Relaxed structures: RuAl

In RuAl, a fraction x of the Ru atoms was replaced by Rh. Every composition used one cell of 6 atoms with 3 of these sites, and the atoms and the lattice relaxed.

Ru2RhAl3 (P-3m1), relaxed in PBEsol (Quantum ESPRESSO):
{"group": "P-3m1", "cell": {"a": 4.204, "c": 5.147}, "sites": [["Al", "1a", 0, 0, 0], ["Al", "2d", "1/3", "2/3", 0.668], ["Rh", "1b", 0, 0, 0.5], ["Ru", "2d", "1/3", "2/3", 0.1676]]}

RuRh2Al3 (P-3m1), relaxed in PBEsol (Quantum ESPRESSO):
{"group": "P-3m1", "cell": {"a": 4.2, "c": 5.141}, "sites": [["Al", "1a", 0, 0, 0], ["Al", "2d", "1/3", "2/3", 0.6636], ["Rh", "2d", "1/3", "2/3", 0.1641], ["Ru", "1b", 0, 0, 0.5]]}
